Relaxed structures from a DFT study of interstitial Ti in AlF3 (R-3c)

They can include metastable forms and reference structures, such as a clean host or a free molecule. Learned potentials proposed many of the starting structures, and made any amorphous part.

A periodic cell (Al38F114Ti, charge +3, atomic moments summing to 0.9 μB), relaxed in r2SCAN:
153
Lattice="0 0 -12.4844 7.326 9.8692 4.1615 12.21 -1.4099 -4.1615" pbc="T T T"
F 12.632 0.027 -15.653
Al 12.185 1.288 -14.52
F 11.835 2.894 -13.702
F 13.645 1.087 -13.551
F 6.304 0.311 -13.499
F 11.172 0.322 -13.509
F 8.75 1.065 -13.522
F 16.165 5.302 -13.498
Al 4.867 0.002 -12.471
Al 9.73 -0.026 -12.465
Al 12.243 4.223 -12.445
F 10.77 -1.091 -11.458
F 3.422 -0.325 -11.457
F 10.193 1.399 -11.455
F 13.245 3.145 -11.485
F 10.777 3.862 -11.527
F 15.68 3.89 -11.45
F 12.601 5.663 -11.498
F 15.67 7.38 -11.468
F 18.096 8.153 -11.471
F 8.307 -0.328 -11.44
F 5.308 1.401 -11.421
F 3.447 3.123 -11.395
F 8.335 3.161 -11.447
F 5.869 3.888 -11.443
Al 4.925 2.797 -10.358
Al 9.762 2.8 -10.413
Al 14.686 2.813 -10.402
Al 12.201 7.077 -10.402
Al 17.108 7.061 -10.431
F 2.007 0.014 -9.384
F 11.777 -0.024 -9.39
F 8.767 1.734 -9.366
F 13.643 1.757 -9.377
F 11.215 2.487 -9.375
F 4.477 4.226 -9.356
F 9.375 4.233 -9.392
F 14.225 4.23 -9.371
F 6.346 5.96 -9.364
F 11.206 5.975 -9.365
F 16.113 5.98 -9.387
F 8.753 6.736 -9.389
F 13.635 6.693 -9.38
F 11.771 8.47 -9.36
F 16.66 8.456 -9.375
F 6.882 -0.03 -9.347
F 3.885 1.739 -9.345
F 6.347 2.479 -9.342
Al 12.21 1.361 -8.371
Al 9.734 5.666 -8.37
Al 14.696 5.654 -8.37
Al 2.458 1.398 -8.312
Al 7.341 1.39 -8.319
Al 4.941 5.614 -8.293
F 3.468 0.32 -7.282
F 8.344 0.288 -7.316
F 13.234 0.35 -7.293
F 1.008 1.071 -7.307
F 5.908 1.069 -7.266
F 10.785 1.06 -7.301
F 2.869 2.812 -7.285
F 7.786 2.787 -7.259
F 12.655 2.779 -7.264
F 5.905 4.524 -7.272
F 10.742 4.569 -7.267
F 15.67 4.574 -7.299
F 8.343 5.276 -7.299
F 13.245 5.319 -7.26
F 5.345 7.043 -7.28
F 10.182 7.047 -7.292
F 15.06 7.052 -7.298
F 8.3 8.804 -7.32
F 13.184 8.779 -7.257
Al 12.207 4.217 -6.427
Al 9.775 -0.071 -6.308
Al 7.331 4.21 -6.255
Al 9.715 8.485 -6.296
Al 14.649 8.464 -6.259
Al 4.887 0.052 -6.196
F 9.317 1.347 -5.262
F 6.324 -0.327 -5.186
F 11.192 -0.33 -5.234
F 4.449 1.437 -5.18
F 14.213 1.472 -5.199
F 6.356 3.147 -5.176
F 3.897 3.903 -5.197
F 8.81 3.868 -5.208
F 6.946 5.63 -5.214
F 16.67 5.624 -5.232
F 13.622 7.346 -5.203
F 8.774 7.391 -5.227
F 18.543 7.353 -5.246
F 11.17 8.146 -5.239
F 16.068 8.091 -5.217
F 6.34 8.15 -5.239
F 11.27 3.194 -5.071
F 11.8 5.541 -5.066
F 13.516 3.952 -5.026
Al 9.605 2.666 -4.204
Al 14.826 2.762 -4.169
Al 17.122 7.029 -4.214
Al 7.325 7.077 -4.215
Al 12.199 7.248 -4.194
Al 4.897 2.834 -4.147
Ti 12.135 4.281 -3.437
F 13.183 2.568 -3.159
F 8.359 5.978 -3.156
F 10.834 6.607 -3.16
F 5.919 6.736 -3.158
F 15.659 6.689 -3.155
F 17.546 8.417 -3.165
F 2.897 0.034 -3.108
F 7.761 0.015 -3.12
F 5.88 1.746 -3.096
F 10.787 1.783 -3.147
F 3.457 2.528 -3.094
F 8.295 2.483 -3.091
F 5.341 4.247 -3.133
F 10.194 4.188 -3.129
F 15.046 4.22 -3.12
F 13.211 5.929 -3.124
F 7.788 8.451 -3.147
F 12.66 8.469 -3.069
Al 2.454 1.429 -2.086
Al 4.933 5.668 -2.133
Al 7.334 9.854 -2.109
Al 7.283 1.379 -2.036
Al 9.658 5.727 -2.013
Al 14.801 5.67 -2.003
F 11.276 5.222 -1.258
F 1.424 0.375 -1.052
F 3.902 4.59 -1.079
F 13.647 4.578 -1.106
F 6.337 5.302 -1.06
F 14.23 7.048 -1.059
F 16.084 8.77 -1.068
F 3.864 1.11 -1.012
F 6.898 2.816 -1.026
F 8.777 4.565 -1.042
F 9.362 7.098 -1.021
F 11.205 8.815 -1.032
F 8.766 9.549 -1.048
Al 19.514 8.447 -0.054
Al 7.305 4.22 0.018
Al 9.773 8.524 0.032
Al 14.663 8.475 0.01
F 7.755 5.641 1.019
F 5.88 7.355 1.011
F 10.773 7.404 1.035
F 8.329 8.141 1.03
F 13.23 8.119 1.038
Al 7.316 7.05 2.055
F 6.874 8.463 3.08

A periodic cell (Al38F114Ti, charge +4), relaxed in r2SCAN:
153
Lattice="0 0 -12.4844 7.326 9.8692 4.1615 12.21 -1.4099 -4.1615" pbc="T T T"
F 12.634 0.003 -15.667
Al 12.174 1.219 -14.532
F 13.623 1.128 -13.566
F 6.305 0.302 -13.494
F 11.147 0.378 -13.477
F 8.739 1.061 -13.508
F 16.228 5.306 -13.502
Al 4.867 0.012 -12.462
Al 9.699 -0.044 -12.441
Al 12.251 4.311 -12.428
F 10.796 3.806 -11.595
F 10.771 -1.106 -11.469
F 3.403 -0.295 -11.476
F 8.352 3.168 -11.468
F 13.245 3.16 -11.546
F 5.885 3.893 -11.453
F 15.69 3.895 -11.475
F 12.632 5.694 -11.456
F 15.678 7.373 -11.486
F 18.1 8.159 -11.49
F 8.281 -0.353 -11.43
F 5.335 1.397 -11.412
F 10.174 1.374 -11.433
F 3.472 3.101 -11.399
Al 4.959 2.793 -10.351
Al 9.762 2.794 -10.416
Al 14.691 2.824 -10.422
Al 12.207 7.111 -10.385
Al 17.124 7.062 -10.443
F 1.987 0.041 -9.416
F 11.776 -0.017 -9.411
F 8.764 1.738 -9.365
F 3.884 1.751 -9.353
F 13.637 1.784 -9.396
F 11.217 2.499 -9.377
F 4.492 4.23 -9.369
F 9.398 4.249 -9.424
F 14.23 4.247 -9.393
F 6.379 5.939 -9.37
F 11.221 5.988 -9.357
F 16.129 5.99 -9.394
F 8.759 6.748 -9.406
F 13.647 6.723 -9.366
F 11.761 8.492 -9.357
F 16.671 8.463 -9.391
F 6.867 -0.048 -9.337
F 6.365 2.481 -9.329
Al 12.215 1.361 -8.389
Al 9.734 5.679 -8.389
Al 14.714 5.666 -8.384
Al 2.465 1.396 -8.32
Al 7.347 1.376 -8.314
Al 4.982 5.6 -8.287
F 8.291 8.792 -7.355
F 3.477 0.305 -7.303
F 8.351 0.266 -7.329
F 13.253 0.364 -7.313
F 10.793 1.045 -7.313
F 1.007 1.077 -7.33
F 5.912 1.055 -7.269
F 2.86 2.819 -7.304
F 5.92 4.502 -7.268
F 10.735 4.572 -7.261
F 15.685 4.571 -7.318
F 8.355 5.265 -7.315
F 13.258 5.339 -7.257
F 5.371 7.034 -7.278
F 15.057 7.04 -7.279
F 10.184 7.053 -7.303
F 7.81 2.77 -7.244
F 12.648 2.786 -7.249
F 13.159 8.763 -7.239
Al 12.213 4.248 -6.469
Al 9.779 -0.097 -6.334
Al 7.354 4.204 -6.261
Al 9.703 8.505 -6.328
Al 4.891 0.041 -6.2
Al 14.62 8.441 -6.242
F 11.195 -0.33 -5.252
F 9.322 1.332 -5.286
F 16.683 5.614 -5.263
F 18.546 7.354 -5.256
F 6.363 8.159 -5.254
F 11.159 8.176 -5.276
F 6.328 -0.334 -5.19
F 4.46 1.437 -5.194
F 14.251 1.5 -5.24
F 6.393 3.139 -5.175
F 3.908 3.902 -5.224
F 8.863 3.867 -5.2
F 6.983 5.624 -5.222
F 13.571 7.291 -5.171
F 8.795 7.402 -5.244
F 16.039 8.069 -5.202
F 11.342 3.179 -5.021
F 13.531 3.971 -5.013
F 11.75 5.47 -5.01
Al 9.566 2.62 -4.213
Al 14.94 2.731 -4.211
Al 4.913 2.837 -4.169
Al 17.122 7.008 -4.237
Al 7.356 7.083 -4.233
Al 12.116 7.272 -4.2
Ti 12.219 4.099 -3.454
F 13.213 2.486 -3.27
F 10.797 1.772 -3.176
F 10.361 4.224 -3.176
F 5.37 4.257 -3.168
F 8.397 5.964 -3.172
F 15.614 6.623 -3.198
F 5.947 6.755 -3.187
F 7.816 8.449 -3.15
F 17.533 8.379 -3.168
F 2.928 0.044 -3.112
F 7.78 0.03 -3.128
F 5.896 1.749 -3.106
F 3.478 2.538 -3.11
F 8.322 2.512 -3.052
F 14.994 4.17 -3.103
F 13.062 5.741 -3.115
F 10.779 6.72 -3.135
F 12.674 8.429 -3.058
Al 4.976 5.681 -2.179
Al 2.475 1.433 -2.108
Al 7.342 9.854 -2.119
Al 7.276 1.375 -2.027
Al 14.86 5.656 -1.964
Al 9.669 5.808 -1.982
F 11.907 3.051 -1.506
F 11.251 5.323 -1.166
F 1.427 0.392 -1.071
F 3.973 4.598 -1.103
F 8.813 4.562 -1.088
F 13.672 4.607 -1.086
F 6.376 5.314 -1.094
F 14.231 7.041 -1.093
F 16.09 8.76 -1.077
F 3.875 1.136 -1.012
F 6.897 2.819 -1.031
F 9.295 7.138 -0.989
F 11.198 8.809 -1.042
F 8.77 9.58 -1.044
Al 7.324 4.227 -0.005
Al 9.769 8.546 0.041
Al 14.671 8.482 0.006
F 7.781 5.65 0.988
F 5.868 7.33 0.997
F 10.78 7.416 1.035
F 13.242 8.132 1.036
F 8.324 8.173 1.043
Al 7.32 7.044 2.035
F 6.852 8.451 3.058
Al 7.302 9.837 4.069

A periodic cell (Al16F48Ti, charge +4), relaxed in r2SCAN:
65
Lattice="-4.884 -8.4593 0 -9.768 0 0 -4.884 -2.8198 -8.323" pbc="T T T"
Al -19.381 -11.204 -8.207
Al -16.945 -7.148 -8.178
Al -12.156 -6.984 -8.212
Al -9.927 -2.783 -8.184
F -6.423 -3.368 -7.659
F -14.164 -9.861 -7.276
F -11.213 -8.14 -7.271
F -13.642 -7.297 -7.264
F -8.741 -7.345 -7.335
F -8.764 -3.885 -7.316
F -9.384 -9.828 -7.221
F -16.031 -8.23 -7.198
F -6.853 -5.7 -7.192
F -11.691 -5.584 -7.227
F -13.675 -3.924 -7.231
F -11.322 -3.065 -7.193
Al -14.555 -8.415 -6.198
Al -9.79 -8.36 -6.235
Al -7.336 -4.262 -6.178
Al -12.204 -4.247 -6.172
F -10.235 -6.965 -5.253
F -7.64 -2.74 -5.328
F -13.142 -8.72 -5.201
F -8.293 -8.667 -5.229
F -13.148 -5.322 -5.153
F -8.329 -5.292 -5.167
F -5.824 -4.495 -5.237
F -15.575 -9.566 -5.148
F -10.676 -9.458 -5.123
F -15.071 -7.037 -5.133
F -10.755 -4.432 -5.134
F -12.736 -2.824 -5.131
Al -17.103 -9.828 -4.397
Al -12.178 -9.805 -4.2
Al -14.585 -5.572 -4.168
Al -9.803 -5.626 -4.196
F -8.75 -6.742 -3.158
F -8.768 -1.81 -3.193
F -11.821 -8.45 -3.064
F -6.887 -8.477 -3.051
F -11.174 -5.947 -3.113
F -6.281 -5.808 -3.121
F -9.255 -4.31 -3.095
F -4.383 -4.081 -3.082
F -6.351 -2.465 -3.149
F -13.661 -6.619 -3.042
F -11.265 -2.312 -2.903
F -3.722 -1.566 -2.937
Al -7.343 -6.727 -2.16
Al -12.188 -6.99 -2.089
Al -9.523 -2.959 -2.092
Al -5.042 -2.784 -2.086
Ti -2.227 -1.148 -1.436
F -8.313 -8.187 -1.111
F -6.024 -7.592 -1.124
F -12.567 -5.508 -1.055
F -10.115 -1.4 -1.116
F -13.219 -8.032 -0.992
F -10.76 -7.355 -1.008
F -7.76 -5.563 -0.981
F -5.799 -3.89 -0.965
F -10.687 -3.806 -0.989
F -8.184 -3.069 -1.001
F -3.181 -2.69 -0.962
F -5.322 -1.378 -1.006

A periodic cell (Al38F114Ti, charge +4), relaxed in r2SCAN:
153
Lattice="0 0 -12.4844 7.326 9.8692 4.1615 12.21 -1.4099 -4.1615" pbc="T T T"
F 12.637 -0.079 -15.551
Al 12.211 1.71 -14.664
F 11.229 0.211 -13.627
F 13.523 0.859 -13.646
F 8.796 1.028 -13.564
F 6.352 0.329 -13.532
F 16.109 5.335 -13.493
F 11.785 2.811 -13.447
Al 4.915 -0.003 -12.518
Al 9.565 -0.023 -12.383
Al 12.255 4.282 -12.402
F 10.769 -1.118 -11.534
F 3.412 -0.392 -11.471
F 5.269 1.393 -11.454
F 10.222 1.351 -11.503
F 8.345 3.09 -11.499
F 5.905 3.898 -11.516
F 15.623 7.397 -11.527
F 8.214 -0.333 -11.388
F 13.234 3.171 -11.408
F 10.794 3.877 -11.441
F 15.682 3.934 -11.435
F 12.71 5.669 -11.415
F 18.236 8.237 -11.305
Al 4.914 2.859 -10.47
Al 16.888 7.029 -10.454
Al 9.759 2.783 -10.435
Al 12.231 7.07 -10.403
Al 14.662 2.905 -10.348
Ti 0.185 0.185 -9.796
F 2.047 -0.042 -9.468
F 11.882 0.019 -9.508
F 8.736 1.694 -9.42
F 3.836 1.768 -9.412
F 11.192 2.442 -9.406
F 6.301 2.485 -9.41
F 4.461 4.23 -9.38
F 9.307 4.178 -9.417
F 11.22 5.946 -9.404
F 6.328 5.973 -9.369
F 8.766 6.696 -9.395
F 13.688 6.756 -9.358
F 16.661 8.447 -9.38
F 11.784 8.455 -9.359
F 6.823 -0.029 -9.344
F 13.672 1.783 -9.348
F 14.234 4.295 -9.344
F 16.149 5.986 -9.298
Al 7.289 1.411 -8.365
Al 9.778 5.546 -8.415
Al 12.222 1.418 -8.345
Al 2.58 1.502 -8.262
Al 4.896 5.64 -8.342
Al 14.629 5.664 -8.266
F 0.878 0.845 -7.707
F 10.766 1.018 -7.365
F 10.216 6.968 -7.363
F 3.389 0.311 -7.304
F 8.273 0.33 -7.319
F 13.216 0.329 -7.292
F 5.824 1.085 -7.34
F 7.736 2.817 -7.326
F 12.623 2.812 -7.292
F 2.781 2.867 -7.277
F 10.773 4.531 -7.313
F 5.895 4.617 -7.281
F 15.681 4.591 -7.28
F 8.352 5.296 -7.335
F 13.193 5.33 -7.272
F 15.075 7.072 -7.261
F 13.159 8.764 -7.251
F 5.368 7.143 -7.243
F 8.249 8.915 -7.111
Al 9.696 0.025 -6.322
Al 7.344 4.232 -6.299
Al 12.208 4.223 -6.257
Al 10.016 8.254 -6.287
Al 4.893 0.003 -6.249
Al 14.579 8.419 -6.172
F 4.449 1.443 -5.262
F 9.342 1.44 -5.264
F 6.954 5.757 -5.286
F 6.328 -0.277 -5.239
F 11.167 -0.278 -5.223
F 14.251 1.402 -5.209
F 11.218 3.142 -5.202
F 6.346 3.204 -5.23
F 3.899 3.924 -5.232
F 13.678 3.898 -5.243
F 8.765 3.953 -5.219
F 11.766 5.627 -5.196
F 16.705 5.627 -5.227
F 8.821 7.436 -5.195
F 18.495 7.371 -5.198
F 11.289 8.119 -5.155
F 16.067 8.117 -5.191
F 6.558 8.521 -5.18
F 13.655 7.306 -5.147
Al 4.911 2.84 -4.204
Al 9.748 2.847 -4.222
Al 14.743 2.864 -4.244
Al 12.257 6.972 -4.087
Al 17.055 7.021 -4.145
Al 7.474 6.877 -4.049
F 2.845 0.005 -3.152
F 5.903 1.744 -3.174
F 10.799 1.692 -3.162
F 3.478 2.513 -3.158
F 13.276 2.551 -3.18
F 5.349 4.26 -3.179
F 5.931 6.743 -3.208
F 7.765 -0.014 -3.144
F 8.372 2.462 -3.149
F 10.278 4.157 -3.089
F 15.128 4.227 -3.132
F 8.416 5.818 -3.099
F 13.211 5.885 -3.074
F 10.779 6.673 -3.118
F 15.641 6.692 -3.117
F 7.784 8.377 -3.108
F 12.628 8.432 -3.095
F 17.506 8.439 -3.111
Al 2.493 1.444 -2.144
Al 7.319 1.404 -2.135
Al 4.925 5.642 -2.116
Al 14.669 5.613 -2.059
Al 9.858 5.575 -2.026
Al 7.287 9.786 -2.035
F 3.879 1.053 -1.063
F 6.926 2.802 -1.094
F 3.954 4.545 -1.085
F 6.394 5.309 -1.118
F 9.369 7.022 -1.055
F 14.207 7.053 -1.065
F 11.204 8.816 -1.054
F 16.086 8.818 -1.054
F 8.778 9.521 -1.124
F 1.466 0.329 -1.038
F 8.842 4.508 -1.023
F 13.684 4.511 -1.01
F 11.285 5.304 -1.011
Al 19.499 8.454 -0.286
Al 7.359 4.198 -0.055
Al 14.598 8.496 -0.068
Al 9.788 8.439 -0.012
F 3.448 3.169 1.018
F 7.781 5.59 1.003
F 5.895 7.367 1.033
F 10.794 7.385 1.032
F 8.327 8.115 1.015
F 13.214 8.154 1.022
Al 7.343 6.971 2.013
F 6.873 8.394 3.132

A periodic cell (Al16F48Ti, charge +4), relaxed in r2SCAN:
65
Lattice="-4.884 -8.4593 0 -9.768 0 0 -4.884 -2.8198 -8.323" pbc="T T T"
F -14.094 -9.844 -7.296
Ti -12.182 -9.848 -7.315
F -9.272 -9.844 -7.298
F -11.234 -8.181 -7.298
F -16.089 -8.121 -7.327
F -13.649 -7.311 -7.295
F -8.742 -7.322 -7.321
F -11.724 -5.597 -7.255
F -6.848 -5.624 -7.329
F -8.77 -3.915 -7.289
F -11.219 -3.105 -7.26
F -6.351 -3.049 -7.291
F -13.631 -3.914 -7.247
Al -9.533 -8.391 -6.205
Al -14.772 -8.272 -6.205
Al -7.378 -4.412 -6.202
Al -12.188 -4.205 -6.156
F -10.864 -9.596 -5.525
F -13.072 -8.808 -5.504
F -7.759 -2.664 -5.5
F -15.58 -9.474 -5.191
F -8.218 -8.735 -5.151
F -10.176 -7.104 -5.179
F -8.333 -5.391 -5.155
F -13.213 -5.3 -5.195
F -10.725 -4.548 -5.203
F -5.942 -4.509 -5.176
F -12.624 -2.769 -5.199
F -15.134 -6.963 -5.145
Al -12.199 -9.845 -4.122
Al -9.788 -5.626 -4.128
Al -4.855 -5.578 -4.123
Al -12.163 -1.413 -4.127
F -6.292 -2.495 -3.251
F -11.735 -8.408 -3.249
F -8.786 -1.701 -3.244
F -13.648 -6.721 -3.12
F -11.207 -5.913 -3.132
F -9.283 -4.208 -3.13
F -4.398 -4.203 -3.13
F -11.205 -2.497 -3.131
F -3.877 -1.679 -3.128
F -6.842 -8.462 -3.016
F -8.79 -6.709 -3.014
F -6.295 -5.91 -3.01
Al -7.315 -7.028 -2.155
Al -12.161 -7 -2.134
Al -9.785 -2.784 -2.138
Al -4.858 -2.828 -2.139
F -13.094 -8.136 -1.098
F -10.687 -7.403 -1.082
F -12.615 -5.645 -1.054
F -10.73 -3.856 -1.06
F -5.94 -3.9 -1.077
F -3.456 -3.118 -1.059
F -8.33 -3.026 -1.112
F -5.373 -1.451 -1.108
F -10.173 -1.301 -1.084
F -8.189 -8.059 -0.76
F -5.982 -7.257 -0.733
F -7.758 -5.754 -0.749
Al -12.187 -4.204 -0.097
Al -7.376 -3.988 -0.053
Al -5.012 -0.142 -0.051
Al -9.525 -0.028 -0.047

A periodic cell (Al38F114Ti, charge +4), relaxed in r2SCAN:
153
Lattice="0 0 -12.4844 7.326 9.8692 4.1615 12.21 -1.4099 -4.1615" pbc="T T T"
F 12.629 -0.033 -15.508
Al 12.214 1.409 -14.655
F 6.39 0.319 -13.483
F 8.863 1.042 -13.504
F 11.344 0.378 -13.241
F 13.541 1.17 -13.226
F 11.763 2.678 -13.232
Al 9.631 -0.195 -12.532
Al 4.92 0.016 -12.461
Al 12.123 4.456 -12.531
F 5.38 1.442 -11.472
Ti 12.223 1.407 -11.459
F 8.356 3.144 -11.499
F 5.932 3.945 -11.495
F 15.654 3.891 -11.499
F 15.664 7.315 -11.472
F 18.105 8.106 -11.455
F 10.779 -1.095 -11.442
F 3.478 -0.275 -11.4
F 8.352 -0.319 -11.385
F 10.327 1.405 -11.441
F 13.163 3.06 -11.444
F 10.772 3.91 -11.439
F 12.656 5.626 -11.385
Al 4.974 2.862 -10.479
Al 17.098 6.958 -10.479
Al 14.887 2.867 -10.342
Al 9.625 2.991 -10.34
Al 12.21 7.095 -10.348
F 13.54 1.666 -9.656
F 11.775 0.131 -9.64
F 11.332 2.433 -9.64
F 3.968 1.766 -9.424
F 8.836 1.765 -9.374
F 6.385 2.499 -9.402
F 4.479 4.206 -9.394
F 14.217 4.16 -9.373
F 6.36 5.934 -9.404
F 16.079 5.915 -9.402
F 8.776 6.748 -9.356
F 16.65 8.376 -9.424
F 6.931 0.01 -9.349
F 2.006 0.098 -9.344
F 9.335 4.297 -9.296
F 11.199 5.992 -9.345
F 13.65 6.688 -9.348
F 11.79 8.482 -9.325
Al 2.694 1.377 -8.368
Al 4.935 5.62 -8.394
Al 7.322 1.41 -8.305
Al 9.773 5.729 -8.261
Al 14.668 5.65 -8.305
Al 12.213 1.409 -8.234
F 13.269 0.336 -7.383
F 10.758 1.04 -7.377
F 12.626 2.857 -7.381
F 8.344 0.353 -7.275
F 5.875 1.076 -7.284
F 0.963 1.176 -7.278
F 2.898 2.825 -7.28
F 7.772 2.829 -7.308
F 5.873 4.528 -7.304
F 10.782 4.586 -7.279
F 15.671 4.55 -7.309
F 8.332 5.342 -7.263
F 13.241 5.291 -7.276
F 5.349 6.998 -7.334
F 10.243 7.099 -7.251
F 15.102 7.07 -7.285
F 8.365 8.832 -7.282
F 3.441 0.332 -7.221
F 13.235 8.804 -7.249
Al 7.322 4.225 -6.26
Al 4.937 -0.015 -6.186
Al 9.747 -0.034 -6.219
Al 12.204 4.271 -6.22
Al 14.627 8.43 -6.188
Al 9.79 8.494 -6.238
F 6.35 -0.344 -5.164
F 11.217 -0.324 -5.202
F 4.487 1.411 -5.183
F 9.392 1.404 -5.201
F 14.22 1.41 -5.203
F 6.352 3.133 -5.194
F 11.215 3.143 -5.205
F 8.757 3.904 -5.217
F 13.624 3.856 -5.201
F 6.856 5.633 -5.242
F 16.643 5.628 -5.194
F 11.775 5.664 -5.193
F 8.746 7.439 -5.215
F 13.635 7.372 -5.165
F 6.3 8.125 -5.233
F 16.086 8.105 -5.184
F 11.194 8.188 -5.16
F 3.949 3.872 -5.133
F 18.485 7.338 -5.135
Al 9.749 2.845 -4.188
Al 14.694 2.829 -4.186
Al 7.296 7.025 -4.232
Al 4.972 2.777 -4.099
Al 17.026 7.002 -4.1
Al 12.192 7.066 -4.139
F 8.282 5.976 -3.173
F 10.726 6.751 -3.151
F 7.765 8.474 -3.175
F 2.859 -0.006 -3.114
F 7.805 -0.047 -3.077
F 5.923 1.685 -3.089
F 8.361 2.448 -3.12
F 3.477 2.476 -3.116
F 5.356 4.219 -3.101
F 10.189 4.243 -3.134
F 15.044 4.23 -3.119
F 13.164 5.962 -3.078
F 15.605 6.723 -3.09
F 5.881 6.756 -3.142
F 17.512 8.447 -3.117
F 12.636 8.461 -3.086
F 10.761 1.777 -3.025
F 13.264 2.485 -3.019
Al 9.7 5.69 -2.158
Al 2.493 1.402 -2.059
Al 7.359 1.381 -2.076
Al 14.623 5.633 -2.076
Al 4.894 5.652 -2.099
Al 7.262 9.652 -2.018
F 6.966 2.812 -1.053
F 3.898 4.57 -1.054
F 8.783 4.588 -1.073
F 16.06 5.258 -1.054
F 6.346 5.351 -1.08
F 11.152 5.366 -1.103
F 9.309 7.093 -1.08
F 8.718 9.582 -1.051
F 1.423 0.378 -1.042
F 3.914 1.077 -1.031
F 13.577 4.502 -1.02
F 14.187 7.004 -0.999
F 11.193 8.81 -1.023
F 16.084 8.765 -1.03
Al 7.333 4.276 -0.071
Al 9.783 8.448 0.018
Al 14.661 8.428 0.024
F 3.476 3.16 1.029
F 7.808 5.635 1.018
F 10.795 7.363 1.039
F 8.329 8.13 1.014
F 5.873 7.359 1.06
F 13.23 8.114 1.075
Al 7.345 7.042 2.062
F 6.905 8.445 3.107
Al 7.325 9.834 4.136

A periodic cell (Al16F48Ti, atomic moments summing to 1.8 μB), relaxed in r2SCAN:
65
Lattice="-4.884 -8.4593 0 -9.768 0 0 -4.884 -2.8198 -8.323" pbc="T T T"
Al -14.65 -11.201 -8.306
Al -12.212 -7.054 -8.297
F -15.996 -8.034 -7.371
F -6.903 -5.598 -7.377
F -8.753 -3.877 -7.353
F -9.305 -9.861 -7.261
F -14.128 -9.823 -7.339
F -11.182 -8.132 -7.305
F -11.733 -5.614 -7.292
F -13.609 -3.873 -7.305
F -6.292 -3.137 -7.317
F -13.576 -7.359 -7.226
F -8.681 -7.396 -7.194
F -11.178 -3.089 -7.249
Al -9.769 -8.433 -6.287
Al -12.184 -4.212 -6.258
Al -7.318 -4.244 -6.319
Al -14.562 -8.458 -6.247
F -15.708 -9.523 -5.399
F -13.187 -5.325 -5.262
F -5.86 -4.617 -5.319
F -7.758 -2.84 -5.327
F -10.795 -9.437 -5.218
F -15.07 -7.076 -5.222
F -10.187 -7.011 -5.215
F -8.322 -5.296 -5.238
F -10.746 -4.522 -5.214
F -12.616 -2.812 -5.194
F -13.256 -8.908 -5.14
F -8.438 -8.83 -5.017
Al -14.635 -5.667 -4.239
Al -9.754 -5.584 -4.177
Al -12.009 -1.431 -4.191
Al -7.159 -1.87 -3.976
F -10.905 -2.484 -3.32
Ti -9.864 -9.02 -3.208
F -6.735 -8.394 -3.202
F -8.742 -6.758 -3.174
F -6.286 -5.978 -3.163
F -4.41 -4.276 -3.221
F -11.785 -8.251 -3.13
F -13.653 -6.677 -3.129
F -11.183 -5.877 -3.105
F -9.287 -4.273 -3.073
F -6.888 -3.536 -3.144
F -8.622 -1.749 -2.994
F -3.361 -1.769 -2.912
Al -5.24 -3.004 -2.317
Al -7.252 -7.021 -2.11
Al -12.24 -6.939 -2.062
Al -9.71 -2.827 -2.062
F -8.341 -8.101 -1.14
F -7.752 -5.64 -1.058
F -10.861 -3.833 -1.145
F -10.186 -1.387 -1.067
F -5.389 -1.208 -1.086
F -13.198 -8.082 -1.037
F -5.864 -7.351 -1.032
F -10.778 -7.248 -1.004
F -12.711 -5.606 -1.019
F -5.912 -3.934 -0.973
F -3.643 -3.218 -1.031
F -8.379 -3.161 -0.933
Al -2.486 -4.171 -0.061
Al -14.623 -8.449 -0.015

A periodic cell (Al16F48Ti, atomic moments summing to 1.7 μB), relaxed in r2SCAN:
65
Lattice="-4.884 -8.4593 0 -9.768 0 0 -4.884 -2.8198 -8.323" pbc="T T T"
Al -17.063 -7.139 -8.284
F -8.992 -3.95 -7.456
F -9.285 -9.795 -7.358
F -13.656 -7.414 -7.388
F -8.824 -7.427 -7.371
F -6.282 -2.978 -7.44
F -14.219 -9.898 -7.325
F -16.026 -8.229 -7.347
F -11.223 -8.109 -7.315
F -11.817 -5.614 -7.319
F -13.679 -3.871 -7.3
F -11.316 -3.081 -7.35
Al -14.593 -8.492 -6.269
Al -9.805 -8.458 -6.255
Al -12.23 -4.205 -6.271
Al -7.136 -5.527 -6.082
F -13.162 -8.742 -5.262
F -14.776 -7.034 -5.252
F -7.274 -7 -5.303
F -15.65 -9.497 -5.207
F -10.789 -9.531 -5.249
F -8.451 -8.957 -5.227
F -10.187 -7.026 -5.238
F -13.166 -5.261 -5.183
F -8.536 -5.036 -5.203
F -5.847 -4.684 -5.222
F -10.838 -4.527 -5.219
F -12.636 -2.821 -5.213
F -7.871 -2.727 -5.236
Al -7.367 -1.455 -4.266
Al -17.105 -9.86 -4.211
Al -9.826 -5.609 -4.188
Al -14.562 -5.65 -4.145
F -11.78 -8.477 -3.173
F -11.255 -5.965 -3.187
F -6.269 -5.96 -3.152
F -6.367 -2.519 -3.191
F -6.939 -8.474 -3.128
F -13.646 -6.732 -3.087
F -8.79 -6.675 -3.123
F -9.385 -4.243 -3.099
F -4.447 -4.219 -3.128
F -11.215 -2.449 -3.121
F -8.791 -1.673 -3.108
F -3.883 -1.748 -3.134
Al -7.312 -7.012 -2.163
Al -4.972 -2.792 -2.173
Al -12.192 -7.071 -2.144
Al -9.737 -2.82 -2.15
F -5.827 -7.374 -1.17
F -5.399 -1.337 -1.177
F -13.149 -8.154 -1.065
F -8.309 -8.157 -1.069
F -10.744 -7.309 -1.123
F -12.622 -5.643 -1.086
F -7.716 -5.636 -1.092
F -5.9 -3.853 -1.067
F -10.805 -3.845 -1.087
F -8.337 -3.133 -1.075
F -3.49 -3.11 -1.116
F -10.225 -1.397 -1.046
Ti -2.426 -1.586 -0.114
Al -14.573 -8.35 -0.027
Al -9.89 -8.407 -0.047
Al -7.329 -4.219 -0.035
